Monoclinic SnSi5C2 from first principles

The starting structure is that of Si (Fd-3m), with 1/8 of the Si replaced by Sn and 1/4 of the Si replaced by C in one ordered arrangement.

Method
PBE: plane-wave DFT (VASP), gave the structure
PET-OMAD-S: machine-learned potential, relaxed for itself

Computing times, on virtual CPUs of a shared server
Method | k-points | One run
PBE (VASP) | 10×10×6 | 5.5 min on 1 CPU
r2SCAN (VASP) | 10×10×6 | 6.4 min on 4 CPUs
PET-OMAD-S | n/a | under 1 s on 1 CPU
One run is the wall time to compute the 8-atom cell from scratch, at fixed geometry with those k-points, plus any analysis of its bands, orbitals and charges, which differs between methods.

The density of states is a broadened average over interpolated bands, and can be 20% or more from the value at the Fermi level itself. The formation energy's elemental references include diamond-cubic C.

Structure
The crystal is monoclinic (Cm). Its primitive cell in extended XYZ format, in Å:
8
Lattice="6.0598 -1.7848 0.0247 6.0598 1.7848 0.0247 -1.0764 0 6.1394" pbc="T T T"
C 2.295 0 0.613
C 7.814 0 3.311
Si 1.349 0 2.315
Si 11.127 0 1.974
Si 9.68 0 3.752
Si 4.233 0 4.988
Si 4.19 0 0.821
Sn 6.784 0 5.459

Stability
At 0 K, PET-OMAD-S finds no imaginary vibration in a supercell of 64 atoms. In PBE it is unstable against its elements.

Properties
Method | Formation energy (eV/atom) | Volume per atom (Å³) | Bulk modulus (GPa) | Density of states at E_F (states/eV per atom)
PBE | 0.307 | 16.61 | n/a | 0.09
PET-OMAD-S | 0.277 | 16.16 | 112 | n/a

It has no band gap in PBE.